Relaxed structures: ZrTi3O8

One point defect at a time was put into ZrTi3O8: O vacancy (site 3 of 8); O vacancy (site 8 of 8). The perfect cell has 24 atoms. Its lattice was held, and the atoms relaxed.

ZrTi3O8 (Pm), relaxed in PBEsol (VASP):
{"group": "Pm", "cell": {"a": 6.039, "b": 3.79, "c": 9.187, "beta": 90.81}, "sites": [["O", "1a", 0.2511, 0, 0.2397], ["O", "1a", 0.474, 0, 0.9245], ["O", "1a", 0.7556, 0, 0.2479], ["O", "1a", 0.9414, 0, 0.5664], ["O", "1b", 0.0352, 0.5, 0.4056], ["O", "1b", 0.2732, 0.5, 0.7426], ["O", "1b", 0.5157, 0.5, 0.0899], ["O", "1b", 0.7558, 0.5, 0.7823], ["Ti", "1a", 0.004, 0, 0.3531], ["Ti", "1a", 0.4995, 0, 0.1363], ["Ti", "1b", 0.5001, 0.5, 0.8751], ["Zr", "1b", 0.9943, 0.5, 0.6367]]}

A neutral O vacancy (site 3 of 8) in ZrTi3O8 (Pm), 24-atom cell, relaxed in PBEsol (VASP):
23
Lattice="-6.0391 3.7903 0.043 6.0391 3.7903 -0.043 0.0648 -3.7903 -9.1864" pbc="T T T"
O 3.016 -0.016 -8.467
O -3.023 0.016 -8.424
Ti -3.001 1.895 -7.97
Ti 3.11 1.895 -8.044
O -1.356 -1.895 -7.055
O 1.622 1.895 -7.057
O -1.66 1.895 -6.765
Zr 0.203 -1.895 -5.914
Zr 0.065 1.895 -5.846
O 0.389 -0.012 -5.237
O 0.389 3.802 -5.237
O -0.112 5.685 -3.77
O -0.162 1.895 -3.735
Ti -0.016 -0.018 -3.249
Ti -0.016 3.809 -3.249
O 1.474 3.816 -2.261
O 4.517 3.753 -2.256
O -4.565 3.765 -2.218
O -1.523 3.827 -2.213
Ti 3.004 3.775 -1.259
Ti -3.035 3.806 -1.216
O -2.998 1.895 -0.767
O 2.932 1.895 -0.827

A neutral O vacancy (site 8 of 8) in ZrTi3O8 (Pm), 24-atom cell, relaxed in PBEsol (VASP):
23
Lattice="-6.0391 3.7903 0.043 6.0391 3.7903 -0.043 0.0648 -3.7903 -9.1864" pbc="T T T"
O 2.892 0 -8.5
O -2.854 0 -8.449
Ti -2.992 1.897 -7.998
Ti 3.047 1.893 -8.041
O 4.498 1.709 -6.989
O 1.599 2.075 -6.978
O -4.44 1.716 -6.935
O -1.542 2.081 -6.946
Zr 0.037 -1.974 -5.826
Zr 0.037 1.974 -5.826
O 0.041 0 -5.268
O -0.001 1.947 -3.746
O -0.001 5.634 -3.746
Ti 0 0 -3.29
Ti -0.003 3.79 -3.215
O -1.486 0 -2.276
O 1.487 0 -2.279
O -1.571 3.79 -2.285
O 1.573 3.79 -2.302
Ti 3.033 3.79 -1.287
Ti -3.016 3.79 -1.24
O -2.995 1.894 -0.783
O 3.044 1.896 -0.826
